Crystal record: LuSbV2O8 (I-4m2)

The starting structure is that of SmBiV2O8 (I-4m2), with Bi replaced by Sb, and Sm replaced by Lu. With the Lu_3 pseudopotential, Lu's bonds to O and F come out up to about 1% shorter than in all-electron runs with the same functional, and volumes up to 4% smaller.

VASP relaxed the atoms and the lattice in PBE+U, with PBE PAW potentials (O, V_pv, Sb, Lu_3), a 520 eV cutoff, Gaussian smearing of 0.05 eV, U = 3.25 eV on V d and 5×5×5 k-points along the computed cell's own vectors. r2SCAN was run once at that geometry, with no U, from the same starting spins. The spins are collinear and spin–orbit coupling is left out, so no moment has an orbital part. An atom's moment is the part within a sphere round it, so the atoms' moments needn't add up to the cell's.

Computing times, on virtual CPUs of a shared Intel Xeon server
Method | k-points | Work | Runs | Total CPU time
PBE+U (VASP) | 5×5×5 | 1 cell of 12 atoms, relaxed | 5 | 92 min
r2SCAN (VASP) | 5×5×5 | 1 cell of 12 atoms, fixed geometry | 1 | 19 min
A total includes any relaxation, mostly from another method's geometry, and further runs for band edges, spin states, other properties or references, whose cells and meshes can differ.

The PBE+U formation energy is against the pure elements, each relaxed by the same method but with no U on V. It includes the fitted corrections of Wang et al. (2021) that the Materials Project uses: −0.687 eV for each O and −1.700 eV for each V. In a test on known compounds, such values lay typically 0.05 eV per atom from measured enthalpies, and over 0.18 in one case of ten. It doesn't show whether the crystal is stable against other compounds.

Property | Method and value
Net spin moment of the 12-atom cell | PBE+U gives 0.00 μB, r2SCAN gives 0.01 μB
Formation energy | PBE+U gives −2.629 eV/atom
Volume | PBE+U gives 13.52 Å³ per atom

In PBE+U the state given has no atom with a moment of 0.1 μB or more, and a gap at the computed k-points. Its spins started with sizes of 3 μB on V. The crystal was first relaxed from a start with parallel spins, and two other patterns of signs were then tried at that geometry. Both ended with much the same moments as the first. An order that wasn't tried may lie lower. The relaxation kept the symmetry of the atoms and their starting spins. Any distortions of under 0.02 Å were then averaged out.

The crystal is tetragonal, I-4m2 (No. 119), with a = 7.141 Å, c = 6.361 Å. These and the sites are of the conventional cell, and the computed one has 12 atoms.

Element | Site | Position | Spin moment in PBE+U (μB) | Spin moment in r2SCAN (μB)
O | 8i | 0, 0.3162, 0.0697 | 0.00 | 0.00
O | 8i | 0.1889, 0, 0.3258 | 0.00 | 0.00
V | 2c | 0, 1/2, 1/4 | 0.00 | 0.00
V | 2b | 0, 0, 1/2 | 0.00 | 0.00
Sb | 2a | 0, 0, 0 | 0.00 | 0.00
Lu | 2d | 1/2, 0, 1/4 | 0.00 | 0.00